Relaxed structures: Pt4Se5Te3

In Pt4Se5Te3, every Pt atom was replaced by Mo or W. Each began in the structure of Pt4Se5Te3, and the atoms and the lattice relaxed within its symmetry.

Pt4Se5Te3 (P3m1), relaxed in rev-vdW-DF2 (VASP):
{"group": "P3m1", "cell": {"a": 3.9, "c": 20.204}, "sites": [["Pt", "1b", "1/3", "2/3", 0.2574], ["Pt", "1b", "1/3", "2/3", 0.5106], ["Pt", "1b", "1/3", "2/3", 0.7462], ["Pt", "1b", "1/3", "2/3", 0.9834], ["Se", "1a", 0, 0, 0.4497], ["Se", "1a", 0, 0, 0.6852], ["Se", "1a", 0, 0, 0.9195], ["Se", "1c", "2/3", "1/3", 0.5723], ["Se", "1c", "2/3", "1/3", 0.8073], ["Te", "1a", 0, 0, 0.1856], ["Te", "1c", "2/3", "1/3", 0.0529], ["Te", "1c", "2/3", "1/3", 0.3298]]}

W4Se5Te3 (P3m1), unstable to distortion according to a learned potential, relaxed in rev-vdW-DF2 (CP2K):
{"group": "P3m1", "cell": {"a": 3.431, "c": 27.218}, "sites": [["Se", "1a", 0, 0, 0.4525], ["Se", "1a", 0, 0, 0.6858], ["Se", "1a", 0, 0, 0.9188], ["Se", "1c", "2/3", "1/3", 0.5737], ["Se", "1c", "2/3", "1/3", 0.8069], ["Te", "1a", 0, 0, 0.1876], ["Te", "1c", "2/3", "1/3", 0.0502], ["Te", "1c", "2/3", "1/3", 0.3285], ["W", "1b", "1/3", "2/3", 0.2582], ["W", "1b", "1/3", "2/3", 0.5131], ["W", "1b", "1/3", "2/3", 0.7464], ["W", "1b", "1/3", "2/3", 0.9784]]}

W4Se5Te3 (P3m1), held on the lattice of Pt4Se5Te3, relaxed in rev-vdW-DF2 (VASP):
{"group": "P3m1", "cell": {"a": 3.9, "c": 20.203}, "sites": [["Se", "1a", 0, 0, 0.445], ["Se", "1a", 0, 0, 0.682], ["Se", "1a", 0, 0, 0.9192], ["Se", "1c", "2/3", "1/3", 0.5752], ["Se", "1c", "2/3", "1/3", 0.8122], ["Te", "1a", 0, 0, 0.1781], ["Te", "1c", "2/3", "1/3", 0.0606], ["Te", "1c", "2/3", "1/3", 0.3333], ["W", "1b", "1/3", "2/3", 0.2559], ["W", "1b", "1/3", "2/3", 0.5112], ["W", "1b", "1/3", "2/3", 0.747], ["W", "1b", "1/3", "2/3", 0.9804]]}
